Orthorhombic LiPr2S3H from first principles

This crystal was built from LiLa2O3H (Immm) by replacing La by Pr, then replacing O by S.

How was it computed?
PBEsol: plane-wave DFT (VASP), gave the structure
MACE-MPA-0: machine-learned potential, relaxed for itself

Computing times, on virtual CPUs of a shared AMD EPYC server
Method | k-points | One run
PBEsol (VASP) | 9×9×9 | not given
v2-sregTM (VASP) | 9×9×9 | not given
r2SCAN (our DFT code) | 9×9×9 | 1.7 min on 2 CPUs
HSE06 (our DFT code) | 7×7×7 | 8.6 min on 8 CPUs
HSE06 (VASP) | 5×5×5 | not given
MACE-MPA-0 | n/a | under 1 s on 1 CPU
One run is the wall time to compute the 7-atom cell from scratch, at fixed geometry with those k-points, plus any analysis of its bands, orbitals and charges, which differs between methods.

A machine-learned potential finds that this structure, once disturbed, distorts and gains at least 38 meV per atom. The formation energy's elemental references include the S8 molecule. PBEsol: Without U the 4f levels lie too near the Fermi level. The spins were started parallel, and another order may lie lower.

Where are the atoms?
The crystal is orthorhombic (Immm). Its primitive cell in JSON:
{"lattice_angstrom": [[-3.8582, 0.0, 0.0], [0.0, 4.3117, 0.0], [1.9291, -2.1559, -7.3698]], "species": ["H", "Li", "S", "S", "S", "Pr", "Pr"], "fractional": [[0.5, 0.0, 0.0], [0.0, 0.0, 0.0], [0.0, 0.5, 0.0], [0.8249, 0.8249, 0.6498], [0.1751, 0.1751, 0.3502], [0.6344, 0.6344, 0.2688], [0.3656, 0.3656, 0.7312]]}

What is known of its stability?
At 0 K, MACE-MPA-0 finds it unstable, with imaginary vibration at the zone centre (down to 258i cm⁻¹).

What does the calculation predict?
Property | Method and value
Formation energy (eV/atom) | PBEsol gives −1.613, MACE-MPA-0 gives −1.598
Spin moment per atom (μB) | PBEsol gives 0.57
Volume per atom (Å³) | PBEsol gives 17.51, MACE-MPA-0 gives 19.11
Bulk modulus (GPa) | MACE-MPA-0 gives 77

It has no band gap in PBEsol, and the states at the Fermi level are mainly Pr f. LDA+U in our DFT code has no result, as it didn't converge within the allowed steps.